Relaxed structures: HfTi2N3

One point defect at a time was put into HfTi2N3: N vacancy (next to 1 Hf and 5 Ti); Ti vacancy. The perfect cell has 30 atoms. Its lattice was held, and the atoms relaxed.

A neutral Ti vacancy in HfTi2N3 (I4/mmm), 30-atom cell, relaxed in PBEsol (VASP):
{"group": "I4", "cell": {"a": 6.838, "c": 12.985}, "sites": [["Hf", "2a", 0, 0, 0.3071], ["Hf", "8c", 0.0989, 0.7026, 0.8022], ["N", "2a", 0, 0, 0.1352], ["N", "2a", 0, 0, 0.4704], ["N", "2a", 0, 0, 0.7903], ["N", "8c", 0.0994, 0.7005, 0.3], ["N", "8c", 0.0997, 0.7008, 0.6314], ["N", "8c", 0.1024, 0.689, 0.9685], ["Ti", "2a", 0, 0, 0.624], ["Ti", "8c", 0.0934, 0.7099, 0.1237], ["Ti", "8c", 0.1193, 0.6929, 0.4739]]}
